Relaxed structures: Rb2H2SSe

In Rb2H2SSe, every Rb atom was replaced by Na, K or Cs. Each began in the structure of Rb2H2SSe, and the atoms and the lattice relaxed within its symmetry.

Rb2H2SSe (Pm), relaxed in PBEsol (our DFT code):
{"group": "Pm", "cell": {"a": 4.584, "b": 5.189, "c": 6.937, "beta": 102.2}, "sites": [["H", "1a", 0.689, 0, 0.3537], ["H", "1b", 0.7509, 0.5, 0.1565], ["Rb", "1a", 0.0029, 0, 0.0037], ["Rb", "1b", 0.475, 0.5, 0.5247], ["S", "1b", 0.4915, 0.5, 0.0187], ["Se", "1a", 0.9745, 0, 0.5017]]}

Rb2H2SSe (Pm), relaxed in optB88-vdW (SIESTA):
{"group": "Pm", "cell": {"a": 4.494, "b": 5.326, "c": 6.968, "beta": 103.51}, "sites": [["H", "1a", 0.6753, 0, 0.361], ["H", "1b", 0.767, 0.5, 0.1497], ["Rb", "1a", 0.9968, 0, 0.0047], ["Rb", "1b", 0.4778, 0.5, 0.5222], ["S", "1b", 0.4858, 0.5, 0.0156], ["Se", "1a", 0.981, 0, 0.5058]]}

Na2H2SSe (Pm), relaxed in PBEsol (our DFT code):
{"group": "Pm", "cell": {"a": 3.891, "b": 4.632, "c": 5.989, "beta": 99.49}, "sites": [["H", "1a", 0.6392, 0, 0.3674], ["H", "1b", 0.7915, 0.5, 0.1434], ["Na", "1a", 0.0041, 0, 0.0006], ["Na", "1b", 0.4839, 0.5, 0.5305], ["S", "1b", 0.4714, 0.5, 0.01], ["Se", "1a", 0.9937, 0, 0.5071]]}

Na2H2SSe (Pm), relaxed in optB88-vdW (SIESTA):
{"group": "Pm", "cell": {"a": 3.982, "b": 4.622, "c": 6.057, "beta": 100.43}, "sites": [["H", "1a", 0.6519, 0, 0.3604], ["H", "1b", 0.7854, 0.5, 0.1488], ["Na", "1a", 0, 0, 0.002], ["Na", "1b", 0.4806, 0.5, 0.5282], ["S", "1b", 0.4711, 0.5, 0.0068], ["Se", "1a", 0.9948, 0, 0.5128]]}

K2H2SSe (Pm), relaxed in PBEsol (our DFT code):
{"group": "Pm", "cell": {"a": 4.361, "b": 4.996, "c": 6.643, "beta": 101.73}, "sites": [["H", "1a", 0.6781, 0, 0.3547], ["H", "1b", 0.7606, 0.5, 0.1556], ["K", "1a", 0.9989, 0, 0.003], ["K", "1b", 0.4795, 0.5, 0.5255], ["S", "1b", 0.4845, 0.5, 0.0163], ["Se", "1a", 0.9821, 0, 0.5039]]}

K2H2SSe (Pm), relaxed in optB88-vdW (SIESTA):
{"group": "Pm", "cell": {"a": 4.307, "b": 5.097, "c": 6.662, "beta": 101.92}, "sites": [["H", "1a", 0.6674, 0, 0.3642], ["H", "1b", 0.7744, 0.5, 0.1466], ["K", "1a", 0.9944, 0, 0.0046], ["K", "1b", 0.4801, 0.5, 0.5221], ["S", "1b", 0.4816, 0.5, 0.0133], ["Se", "1a", 0.9859, 0, 0.5082]]}

Cs2H2SSe (Pm), relaxed in PBEsol (our DFT code):
{"group": "Pm", "cell": {"a": 4.886, "b": 5.376, "c": 7.265, "beta": 102.7}, "sites": [["Cs", "1a", 0.0123, 0, 0.0042], ["Cs", "1b", 0.4654, 0.5, 0.5249], ["H", "1a", 0.7003, 0, 0.3466], ["H", "1b", 0.7406, 0.5, 0.163], ["S", "1b", 0.5055, 0.5, 0.0226], ["Se", "1a", 0.9594, 0, 0.4977]]}

Cs2H2SSe (Pm), relaxed in optB88-vdW (SIESTA) (doubtful: it relaxed to a cell whose proportions differ from the given one's by over 8%):
{"group": "Pm", "cell": {"a": 4.602, "b": 5.679, "c": 7.3, "beta": 105.54}, "sites": [["Cs", "1a", 0.997, 0, 0.0054], ["Cs", "1b", 0.4782, 0.5, 0.5221], ["H", "1a", 0.6711, 0, 0.3654], ["H", "1b", 0.7716, 0.5, 0.1443], ["S", "1b", 0.4874, 0.5, 0.0177], ["Se", "1a", 0.9784, 0, 0.5041]]}

Cs2H2SSe (Pm), held on the lattice of Rb2H2SSe, relaxed in r2SCAN (our DFT code):
{"group": "Pm", "cell": {"a": 4.649, "b": 5.26, "c": 7.028, "beta": 101.7}, "sites": [["Cs", "1a", 0.0323, 0, 0.9993], ["Cs", "1b", 0.4448, 0.5, 0.5295], ["H", "1a", 0.6672, 0, 0.3357], ["H", "1b", 0.773, 0.5, 0.1747], ["S", "1b", 0.5329, 0.5, 0.0314], ["Se", "1a", 0.9336, 0, 0.4884]]}

Cs2H2SSe (Pm), held on the lattice of Rb2H2SSe, relaxed in PBEsol (our DFT code):
{"group": "Pm", "cell": {"a": 4.584, "b": 5.189, "c": 6.937, "beta": 102.19}, "sites": [["Cs", "1a", 0.0234, 0, 0.9962], ["Cs", "1b", 0.4545, 0.5, 0.5329], ["H", "1a", 0.6638, 0, 0.3297], ["H", "1b", 0.7754, 0.5, 0.1806], ["S", "1b", 0.5257, 0.5, 0.0348], ["Se", "1a", 0.9409, 0, 0.4848]]}

Cs2H2SSe (Pm), held on the lattice of Rb2H2SSe, relaxed in optB88-vdW (SIESTA):
{"group": "Pm", "cell": {"a": 4.497, "b": 5.322, "c": 6.968, "beta": 103.59}, "sites": [["Cs", "1a", 0.0187, 0, 0.9981], ["Cs", "1b", 0.4579, 0.5, 0.5299], ["H", "1a", 0.6496, 0, 0.3386], ["H", "1b", 0.7913, 0.5, 0.1721], ["S", "1b", 0.5181, 0.5, 0.031], ["Se", "1a", 0.9481, 0, 0.4894]]}
